Relaxed structures: SiC

In SiC, one C atom in 16 (site 1 of 2) was replaced by B, N or P. All runs used one cell of 32 atoms, in which the atoms and the lattice relaxed.

B substituting for C (site 1 of 2) in SiC (P63mc), 1 in 16, relaxed in PBE (GPAW):
{"group": "P3m1", "cell": {"a": 6.215, "c": 10.237}, "sites": [["B", "1a", 0, 0, 0.7533], ["C", "1b", "1/3", "2/3", 0.2503], ["C", "1c", "2/3", "1/3", 0.0002], ["C", "1c", "2/3", "1/3", 0.501], ["C", "3d", 0.1679, 0.3359, 0.4978], ["C", "3d", 0.168, 0.336, 0.0039], ["C", "3d", 0.3338, 0.1669, 0.2501], ["C", "3d", 0.5, 0.0001, 0.7505], ["Si", "1a", 0, 0, 0.9435], ["Si", "1b", "1/3", "2/3", 0.4344], ["Si", "1c", "2/3", "1/3", 0.1874], ["Si", "1c", "2/3", "1/3", 0.6877], ["Si", "3d", 0.0012, 0.5006, 0.9388], ["Si", "3d", 0.1673, 0.3347, 0.1888], ["Si", "3d", 0.1696, 0.3393, 0.6833], ["Si", "3d", 0.3339, 0.167, 0.4369]]}

N substituting for C (site 1 of 2) in SiC (P63mc), 1 in 16, relaxed in PBE (GPAW):
{"group": "P3m1", "cell": {"a": 6.196, "c": 10.11}, "sites": [["C", "1b", "1/3", "2/3", 0.2498], ["C", "1c", "2/3", "1/3", 0.0007], ["C", "1c", "2/3", "1/3", 0.5], ["C", "3d", 0.1655, 0.3311, 0.5012], ["C", "3d", 0.1663, 0.3326, 0.9985], ["C", "3d", 0.3333, 0.1666, 0.2496], ["C", "3d", 0.501, 0.002, 0.7505], ["N", "1a", 0, 0, 0.7503], ["Si", "1a", 0, 0, 0.9398], ["Si", "1b", "1/3", "2/3", 0.4404], ["Si", "1c", "2/3", "1/3", 0.1884], ["Si", "1c", "2/3", "1/3", 0.6866], ["Si", "3d", 0.1663, 0.3326, 0.188], ["Si", "3d", 0.1705, 0.3411, 0.6866], ["Si", "3d", 0.333, 0.1665, 0.4376], ["Si", "3d", 0.5005, 0.001, 0.9386]]}

P substituting for C (site 1 of 2) in SiC (P63mc), 1 in 16, relaxed in PBE (GPAW):
{"group": "P3m1", "cell": {"a": 6.274, "c": 10.28}, "sites": [["C", "1b", "1/3", "2/3", 0.2501], ["C", "1c", "2/3", "1/3", 0.0013], ["C", "1c", "2/3", "1/3", 0.501], ["C", "3d", 0.1676, 0.3352, 0.4945], ["C", "3d", 0.1688, 0.3376, 0.0052], ["C", "3d", 0.3343, 0.1671, 0.2501], ["C", "3d", 0.5022, 0.0044, 0.752], ["P", "1a", 0, 0, 0.747], ["Si", "1a", 0, 0, 0.9601], ["Si", "1b", "1/3", "2/3", 0.4344], ["Si", "1c", "2/3", "1/3", 0.1883], ["Si", "1c", "2/3", "1/3", 0.6882], ["Si", "3d", 0.1678, 0.3355, 0.1909], ["Si", "3d", 0.1892, 0.3783, 0.6767], ["Si", "3d", 0.3332, 0.1666, 0.4369], ["Si", "3d", 0.5002, 0.0003, 0.9397]]}
